Relaxed structures: Pb3CdTe4

In Pb3CdTe4, one Pb atom in 12 (site 2 of 2) was replaced by Li, Ag or Tl. All runs used one cell of 32 atoms, in which the atoms and the lattice relaxed.

Li substituting for Pb (site 2 of 2) in Pb3CdTe4 (Cmmm), 1 in 12, relaxed in PBEsol:
32
Lattice="-0.0001 0.0003 8.8715 8.9433 0.0002 4.4356 0.0002 12.618 -4.4353" pbc="T T T"
Te 0.002 9.537 -2.236
Te 2.38 6.309 -0.012
Pb 2.245 9.486 -0.018
Te 0.002 3.082 2.201
Te 4.472 3.161 2.206
Cd 4.472 6.173 2.207
Pb 0 6.309 2.207
Te 4.472 9.34 2.198
Te 2.029 0 4.371
Te 6.914 0 4.371
Pb 2.245 3.131 4.417
Pb 6.698 3.13 4.417
Te 2.381 6.309 4.424
Te 6.563 6.309 4.423
Pb 2.247 9.482 4.426
Pb 6.697 9.482 4.426
Te 4.472 3.279 6.635
Pb -0.001 6.309 6.644
Cd 4.471 6.447 6.646
Te 4.472 9.456 6.64
Te 8.941 9.537 6.636
Cd 0.188 -0.001 6.718
Pb 4.472 -0.001 6.71
Cd 8.755 0 6.718
Te 2.207 0 8.932
Te 6.736 0.001 8.932
Pb 2.247 3.135 8.86
Pb 6.696 3.134 8.86
Te 6.562 6.31 8.859
Pb 6.698 9.486 8.853
Li 4.471 0.004 11.019
Te 8.941 3.082 11.073

Ag substituting for Pb (site 2 of 2) in Pb3CdTe4 (Cmmm), 1 in 12, relaxed in PBEsol:
32
Lattice="0.0002 -0.0388 8.9153 8.962 -0.0193 4.4579 0.0001 12.6692 -4.5128" pbc="T T T"
Te 2.128 12.619 -0.051
Te 6.808 12.619 -0.051
Pb 2.213 3.162 0.047
Te 2.355 6.304 0.044
Pb 2.235 9.494 0.024
Pb 6.701 9.494 0.024
Pb 4.467 12.628 2.031
Cd 4.469 6.289 2.229
Pb 8.945 6.313 2.245
Te 4.467 3.206 2.289
Te 4.468 9.374 2.283
Te 8.942 9.532 2.29
Te 2.359 6.263 4.447
Te 6.573 6.262 4.449
Pb 2.229 3.097 4.492
Pb 6.705 3.096 4.493
Pb 6.694 9.449 4.526
Pb 2.242 9.45 4.526
Te 1.989 12.586 4.528
Te 6.947 12.585 4.528
Cd 0.179 -0.018 6.615
Cd 8.756 -0.019 6.616
Te 8.949 3.051 6.744
Te 4.467 3.262 6.736
Cd 4.468 6.348 6.687
Pb 8.955 6.293 6.704
Te 4.468 9.258 6.743
Te 8.956 9.512 6.748
Pb 6.721 3.123 8.962
Te 6.582 6.265 8.961
Ag 4.468 0.648 9.943
Te 8.947 3.032 11.202

Tl substituting for Pb (site 2 of 2) in Pb3CdTe4 (Cmmm), 1 in 12, relaxed in PBEsol:
32
Lattice="0.0003 -0.0001 8.9192 8.9584 -0.0002 4.4599 -0.0003 12.6945 -4.4598" pbc="T T T"
Pb 2.235 3.174 0.006
Te 2.367 6.345 -0.005
Pb 2.235 9.518 -0.012
Te 2.047 12.692 0.037
Te 6.899 12.692 0.04
Te 4.474 3.337 2.227
Cd 4.473 6.334 2.229
Pb 8.951 6.346 2.228
Te 4.473 9.414 2.229
Te 8.95 9.588 2.229
Cd 0.002 12.691 2.224
Pb 4.472 12.69 2.227
Te 2.039 12.692 4.418
Te 6.907 12.693 4.42
Pb 2.236 3.175 4.451
Pb 6.711 3.172 4.452
Te 2.368 6.345 4.455
Te 6.58 6.345 4.459
Pb 2.234 9.518 4.463
Pb 6.712 9.516 4.463
Cd 8.947 0 6.686
Te 8.951 3.102 6.687
Te 4.474 3.276 6.687
Pb 8.952 6.344 6.685
Cd 4.47 6.356 6.689
Te 4.474 9.353 6.688
Te 8.955 9.585 6.688
Tl 4.475 12.692 6.685
Pb 6.712 3.173 8.926
Te 6.578 6.346 8.918
Pb 6.711 9.517 8.908
Te 8.955 3.105 11.147
